Relaxed structures: Co2Pt3Ni2

In Co2Pt3Ni2, every Co atom was replaced by Mn, Fe or Ir. Each began in the structure of Co2Pt3Ni2, and the atoms and the lattice relaxed within its symmetry.

Co2Pt3Ni2 (R3m), spin-polarized, relaxed in PBEsol (VASP):
{"group": "R3m", "cell": {"a": 2.644, "c": 44.204}, "sites": [["Co", "3a", 0, 0, 0.005], ["Co", "3a", 0, 0, 0.4253], ["Ni", "3a", 0, 0, 0.7152], ["Ni", "3a", 0, 0, 0.8547], ["Pt", "3a", 0, 0, 0.1399], ["Pt", "3a", 0, 0, 0.2909], ["Pt", "3a", 0, 0, 0.569]]}

Ir2Pt3Ni2 (R3m), held on the lattice of Co2Pt3Ni2, spin-polarized, relaxed in PBEsol (VASP):
{"group": "R3m", "cell": {"a": 2.644, "c": 44.204}, "sites": [["Ir", "3a", 0, 0, 0.5738], ["Ir", "3a", 0, 0, 0.9958], ["Ni", "3a", 0, 0, 0.1441], ["Ni", "3a", 0, 0, 0.2849], ["Pt", "3a", 0, 0, 0.432], ["Pt", "3a", 0, 0, 0.7132], ["Pt", "3a", 0, 0, 0.8562]]}
